Relaxed structures: PbSe

In PbSe, one Pb atom in 16 was replaced by Zr, Pd or Ta. All runs used one cell of 32 atoms, in which the atoms and the lattice relaxed.

Zr substituting for Pb in PbSe (Fm-3m), 1 in 16, spin-polarized, relaxed in r2SCAN:
{"group": "Im-3m", "cell": {"a": 12.319}, "sites": [["Pb", "6b", 0, 0, 0.5], ["Pb", "24h", 0, 0.2501, 0.2501], ["Se", "8c", 0.25, 0.25, 0.25], ["Se", "12d", 0, 0.25, 0.5], ["Se", "12e", 0, 0, 0.2243], ["Zr", "2a", 0, 0, 0]]}

Zr substituting for Pb in PbSe (Fm-3m), 1 in 16, spin-polarized, relaxed in PBEsol:
{"group": "Im-3m", "cell": {"a": 12.162}, "sites": [["Pb", "6b", 0, 0, 0.5], ["Pb", "24h", 0, 0.2499, 0.2499], ["Se", "8c", 0.25, 0.25, 0.25], ["Se", "12d", 0, 0.25, 0.5], ["Se", "12e", 0, 0, 0.2252], ["Zr", "2a", 0, 0, 0]]}

Zr substituting for Pb in PbSe (Fm-3m), 1 in 16, spin-polarized, relaxed in r2SCAN+rVV10:
{"group": "Im-3m", "cell": {"a": 12.244}, "sites": [["Pb", "6b", 0, 0, 0.5], ["Pb", "24h", 0, 0.2502, 0.2502], ["Se", "8c", 0.25, 0.25, 0.25], ["Se", "12d", 0, 0.25, 0.5], ["Se", "12e", 0, 0, 0.2251], ["Zr", "2a", 0, 0, 0]]}

Pd substituting for Pb in PbSe (Fm-3m), 1 in 16, spin-polarized, relaxed in r2SCAN:
{"group": "Im-3m", "cell": {"a": 12.233}, "sites": [["Pb", "6b", 0, 0, 0.5], ["Pb", "24h", 0, 0.2477, 0.2477], ["Pd", "2a", 0, 0, 0], ["Se", "8c", 0.25, 0.25, 0.25], ["Se", "12d", 0, 0.25, 0.5], ["Se", "12e", 0, 0, 0.2343]]}

Pd substituting for Pb in PbSe (Fm-3m), 1 in 16, spin-polarized, relaxed in PBEsol (doubtful):
{"group": "Im-3m", "cell": {"a": 12.079}, "sites": [["Pb", "6b", 0, 0, 0.5], ["Pb", "24h", 0, 0.2482, 0.2482], ["Pd", "2a", 0, 0, 0], ["Se", "8c", 0.25, 0.25, 0.25], ["Se", "12d", 0, 0.25, 0.5], ["Se", "12e", 0, 0, 0.2275]]}

Pd substituting for Pb in PbSe (Fm-3m), 1 in 16, spin-polarized, relaxed in r2SCAN+rVV10:
{"group": "Im-3m", "cell": {"a": 12.157}, "sites": [["Pb", "6b", 0, 0, 0.5], ["Pb", "24h", 0, 0.2478, 0.2478], ["Pd", "2a", 0, 0, 0], ["Se", "8c", 0.25, 0.25, 0.25], ["Se", "12d", 0, 0.25, 0.5], ["Se", "12e", 0, 0, 0.2337]]}

Ta substituting for Pb in PbSe (Fm-3m), 1 in 16, spin-polarized, relaxed in r2SCAN:
{"group": "Im-3m", "cell": {"a": 12.276}, "sites": [["Pb", "6b", 0, 0, 0.5], ["Pb", "24h", 0, 0.2489, 0.2489], ["Se", "8c", 0.25, 0.25, 0.25], ["Se", "12d", 0, 0.25, 0.5], ["Se", "12e", 0, 0, 0.2226], ["Ta", "2a", 0, 0, 0]]}

Ta substituting for Pb in PbSe (Fm-3m), 1 in 16, spin-polarized, relaxed in PBEsol:
{"group": "Im-3m", "cell": {"a": 12.138}, "sites": [["Pb", "6b", 0, 0, 0.5], ["Pb", "24h", 0, 0.2496, 0.2496], ["Se", "8c", 0.25, 0.25, 0.25], ["Se", "12d", 0, 0.25, 0.5], ["Se", "12e", 0, 0, 0.218], ["Ta", "2a", 0, 0, 0]]}

Ta substituting for Pb in PbSe (Fm-3m), 1 in 16, spin-polarized, relaxed in r2SCAN+rVV10:
{"group": "Im-3m", "cell": {"a": 12.201}, "sites": [["Pb", "6b", 0, 0, 0.5], ["Pb", "24h", 0, 0.249, 0.249], ["Se", "8c", 0.25, 0.25, 0.25], ["Se", "12d", 0, 0.25, 0.5], ["Se", "12e", 0, 0, 0.2233], ["Ta", "2a", 0, 0, 0]]}
